Relaxed structures: MgGeN2

One point defect at a time was put into MgGeN2: N vacancy (next to 3 Ge and 1 Mg); N vacancy (next to 1 Ge); Ge vacancy. The perfect cell has 36 atoms. Its lattice was held, and the atoms relaxed.

A neutral N vacancy (next to 1 Ge) in MgGeN2 (P3m1), 36-atom cell, spin-polarized, relaxed in PBEsol (VASP):
{"group": "R3m", "cell": {"a": 9.627, "c": 16.108}, "sites": [["Ge", "3a", 0, 0, 0.1185], ["Ge", "3a", 0, 0, 0.4526], ["Ge", "3a", 0, 0, 0.7931], ["Ge", "18c", 0.001, 0.3336, 0.4512], ["Mg", "9b", 0.2191, 0.4381, 0.6087], ["Mg", "9b", 0.2209, 0.1105, 0.2739], ["Mg", "9b", 0.2219, 0.4439, 0.2731], ["N", "3a", 0, 0, 0.228], ["N", "3a", 0, 0, 0.5621], ["N", "9b", 0.2213, 0.1107, 0.0725], ["N", "9b", 0.2216, 0.4432, 0.4064], ["N", "9b", 0.2221, 0.4442, 0.0738], ["N", "18c", 0.0012, 0.331, 0.8947]]}
